Computed properties of Mg2Hg4S2TeSe3 (P1)

Mg2Hg4S2TeSe3 was derived from MgHg2STe2 (Cm; itself made from HgTe by substitution) by replacing 75% of the Te by Se in an ordered pattern.

We optimised the atoms and lattice with plane-wave HSE06 in our DFT code. For comparison we relaxed it with r2SCAN (our DFT code) and the machine-learned potential PET-OMat-S+D3(BJ).

Computing times, on virtual CPUs of a shared Intel Xeon server
Method | k-points | One run
HSE06 (our DFT code) | 2×2×2 | 3.7 min on 1 CPU
r2SCAN (our DFT code) | 4×4×4 | 5.3 min on 2 CPUs
PET-OMat-S+D3(BJ) | n/a | under 1 s on 1 CPU
One run is the wall time to compute the 12-atom cell from scratch, at fixed geometry with those k-points, plus any analysis of its bands, orbitals and charges, which differs between methods. Semilocal runs correct the energies, forces and stresses of HSE06 (our DFT code) for a coarse k-mesh, and a single run's time leaves them out.

Spin-orbit coupling is left out of the properties listed below, though the crystal holds Hg and Te. The formation energy's elemental references include the S8 molecule. The HSE06 k-mesh is coarse, which can put its gap about 0.05 eV off.

The crystal is triclinic (P1). Its primitive cell in extended XYZ format, in Å:
12
Lattice="-2.595 -4.3187 5.4652 -2.5953 4.3181 5.4645 -4.5445 2.1598 -5.4663" pbc="T T T"
Mg -6.744 -0.001 3.608
Mg -6.531 4.318 3.579
S -7.759 -0.005 1.399
S -7.711 4.321 1.423
Se -4.504 2.147 -0.538
Se -7.132 2.172 4.925
Se -3.944 4.324 3.212
Te -3.981 -0.003 3.223
Hg -4.549 2.161 -5.395
Hg -7.077 2.153 0.142
Hg -5.714 2.104 7.231
Hg -3.15 2.22 1.773

Method | Band gap (eV) | Formation energy (eV/atom) | Volume per atom (Å³) | Bulk modulus (GPa)
HSE06 | 0.98 | −0.642 | 28.08 | 50
r2SCAN | 0.52 | −0.625 | 28.11 | 50
PET-OMat-S+D3(BJ) | n/a | −0.501 | 27.86 | 48

In HSE06 the gap is direct in this ordered cell. PBEsol in our DFT code disagrees on the band gap, giving 0.11 eV. optPBE-vdW typically makes a semiconductor's gap 1.0 eV too narrow. OptPBE-vdW in the program VASP disagrees on the band gap, giving 0.15 eV.

At 0 K, PBEsol in our DFT code finds no imaginary vibration at the zone centre.